Relaxed structures: SnGe7SSe7

One point defect at a time was put into SnGe7SSe7: Se vacancy (site 4 of 7); Ge interstitial. The perfect cell has 32 atoms. Its lattice was held, and the atoms relaxed.

SnGe7SSe7 (Pm), relaxed in r2SCAN+rVV10:
{"group": "Pm", "cell": {"a": 4.544, "b": 3.819, "c": 22.006, "beta": 90.23}, "sites": [["Ge", "1a", 0.6191, 0, 0.3069], ["Ge", "1a", 0.6213, 0, 0.8173], ["Ge", "1a", 0.8749, 0, 0.5588], ["Ge", "1a", 0.8913, 0, 0.0687], ["Ge", "1b", 0.1251, 0.5, 0.9419], ["Ge", "1b", 0.1251, 0.5, 0.4334], ["Ge", "1b", 0.3575, 0.5, 0.1907], ["S", "1a", 0.019, 0, 0.1752], ["Se", "1a", 0.4952, 0, 0.4205], ["Se", "1a", 0.4977, 0, 0.9307], ["Se", "1a", 0.9757, 0, 0.674], ["Se", "1b", 0.5001, 0.5, 0.5664], ["Se", "1b", 0.5171, 0.5, 0.078], ["Se", "1b", 0.9904, 0.5, 0.3188], ["Se", "1b", 0.9935, 0.5, 0.8274], ["Sn", "1b", 0.397, 0.5, 0.6913]]}

SnGe7SSe7 (Pm), relaxed in rVV10:
{"group": "Pm", "cell": {"a": 4.514, "b": 3.956, "c": 22.575, "beta": 90.47}, "sites": [["Ge", "1a", 0.6283, 0, 0.819], ["Ge", "1a", 0.6298, 0, 0.3081], ["Ge", "1a", 0.8602, 0, 0.5607], ["Ge", "1a", 0.8844, 0, 0.07], ["Ge", "1b", 0.1364, 0.5, 0.9409], ["Ge", "1b", 0.139, 0.5, 0.4321], ["Ge", "1b", 0.3493, 0.5, 0.1891], ["S", "1a", 0.9996, 0, 0.1768], ["Se", "1a", 0.5221, 0, 0.9329], ["Se", "1a", 0.5224, 0, 0.4224], ["Se", "1a", 0.9477, 0, 0.6764], ["Se", "1b", 0.0137, 0.5, 0.3165], ["Se", "1b", 0.0144, 0.5, 0.8256], ["Se", "1b", 0.4705, 0.5, 0.5641], ["Se", "1b", 0.4959, 0.5, 0.0755], ["Sn", "1b", 0.3864, 0.5, 0.6898]]}

A neutral Se vacancy (site 4 of 7) in SnGe7SSe7 (Pm), 32-atom cell, relaxed in r2SCAN+rVV10:
31
Lattice="-4.5435 3.8185 -0.009 4.5435 3.8185 0.009 -0.0446 3.8185 -22.0061" pbc="T T T"
Ge 0.433 5.728 -20.728
Se -2.421 7.6 -20.538
Se 2.122 7.674 -20.529
Ge 0.573 9.546 -19.797
Se -0.128 5.728 -18.199
Ge -2.2 7.152 -18.058
Ge 2.344 8.122 -18.049
Sn 1.87 5.728 -15.283
Sn -2.696 5.728 -15.151
Se -0.075 3.818 -14.893
Se -0.075 7.637 -14.893
Se -2.21 5.728 -12.454
Se 2.312 5.728 -12.515
Ge -0.51 3.801 -12.352
Ge -0.51 7.655 -12.352
Ge -3.964 5.728 -9.56
Ge 0.58 5.728 -9.562
Se -2.279 3.817 -9.288
Se 2.264 3.82 -9.279
Se -0.022 1.909 -7.039
Se -0.025 5.728 -7.048
Ge -1.711 3.819 -6.786
Ge 2.833 3.818 -6.777
Ge -2.894 5.728 -4.211
Ge 1.661 5.728 -4.213
S 0.112 3.819 -3.892
S 0.112 7.637 -3.892
Se -2.165 5.728 -1.728
Se 2.359 5.728 -1.744
Ge -0.465 3.802 -1.553
Ge 4.079 3.835 -1.544

A neutral Se vacancy (site 4 of 7) in SnGe7SSe7 (Pm), 32-atom cell, relaxed in rVV10:
31
Lattice="-4.5144 3.9557 -0.0187 4.5144 3.9557 0.0187 -0.09 3.9557 -22.5748" pbc="T T T"
Ge 0.464 5.933 -21.243
Se -2.325 7.88 -21.08
Se 2.19 7.943 -21.061
Ge 0.569 9.889 -20.429
Se -0.078 5.933 -18.635
Ge -2.217 7.399 -18.546
Ge 2.298 8.423 -18.528
Sn 1.779 5.933 -15.66
Sn -2.763 5.933 -15.535
Se -0.232 3.954 -15.354
Se -0.232 7.913 -15.354
Se -2.355 5.933 -12.753
Se 2.144 5.933 -12.803
Ge -0.597 3.94 -12.734
Ge -0.597 7.927 -12.734
Ge -3.894 5.933 -9.775
Ge 0.621 5.933 -9.777
Se -2.156 3.954 -9.582
Se 2.358 3.958 -9.564
Se 0.078 1.978 -7.16
Se 0.074 5.933 -7.177
Ge -1.661 3.958 -6.996
Ge 2.854 3.954 -6.977
Ge -2.915 5.933 -4.267
Ge 1.62 5.933 -4.248
S 0.025 3.954 -4.003
S 0.025 7.913 -4.003
Se -2.236 5.933 -1.691
Se 2.24 5.933 -1.695
Ge -0.49 3.937 -1.597
Ge 4.025 3.974 -1.578

A neutral Ge interstitial in SnGe7SSe7 (Pm), 32-atom cell, relaxed in r2SCAN+rVV10:
33
Lattice="-4.5435 3.8185 -0.009 4.5435 3.8185 0.009 -0.0446 3.8185 -22.0061" pbc="T T T"
Ge 0.453 5.74 -20.928
Ge 0.458 9.538 -20.909
Se -2.412 7.647 -20.663
Se 2.151 7.631 -20.671
Se -0.163 5.748 -18.412
Se -0.156 9.531 -18.394
Ge -1.868 7.648 -18.204
Ge 2.689 7.633 -18.188
Sn 1.781 5.799 -15.659
Sn -2.745 5.658 -15.416
Se -0.138 3.792 -15.089
Se -0.856 7.755 -14.926
Ge 1.249 6.587 -13.055
Se -2.527 5.141 -12.704
Ge -0.088 4.232 -12.637
Ge -1.128 7.44 -12.44
Se 3.244 5.99 -11.719
Ge 0.676 5.766 -9.371
Ge -3.913 5.756 -9.245
Se 2.342 3.846 -9.065
Se -2.219 3.873 -8.983
Se 0.026 5.76 -6.881
Se 0.004 1.953 -6.765
Ge 2.885 3.84 -6.556
Ge -1.659 3.875 -6.496
Ge -2.881 5.749 -4.213
Ge 1.668 5.756 -4.178
S 0.148 3.855 -3.812
S 0.142 7.652 -3.818
Se -2.154 5.747 -1.747
Se 2.399 5.752 -1.724
Ge -0.466 3.846 -1.486
Ge 4.075 3.836 -1.478

A neutral Ge interstitial in SnGe7SSe7 (Pm), 32-atom cell, relaxed in rVV10:
33
Lattice="-4.5144 3.9557 -0.0187 4.5144 3.9557 0.0187 -0.09 3.9557 -22.5748" pbc="T T T"
Ge 0.43 5.952 -21.417
Ge 0.445 9.896 -21.398
Se -2.352 7.938 -21.218
Se 2.17 7.91 -21.198
Se -0.144 5.961 -18.819
Se -0.106 9.895 -18.803
Ge -1.882 7.94 -18.677
Ge 2.654 7.919 -18.648
Sn 1.751 6.023 -16.032
Sn -2.849 5.799 -15.791
Se -0.193 3.935 -15.46
Se -0.838 8.003 -15.35
Ge 1.19 6.83 -13.343
Se -2.569 5.288 -12.995
Ge -0.088 4.362 -12.947
Ge -1.268 7.732 -12.798
Se 3.256 6.196 -11.989
Ge 0.646 5.976 -9.635
Ge -3.936 5.956 -9.499
Se 2.361 3.971 -9.41
Se -2.175 4.021 -9.311
Se 0.062 5.963 -7.066
Se 0.001 2.023 -6.929
Ge -1.694 4.023 -6.754
Ge 2.828 3.966 -6.823
Ge -2.889 5.957 -4.284
Ge 1.633 5.964 -4.244
S 0.06 7.926 -3.953
S 0.072 3.997 -3.942
Se -2.214 5.957 -1.739
Se 2.315 5.963 -1.708
Ge -0.467 3.988 -1.557
Ge 4.044 3.977 -1.545
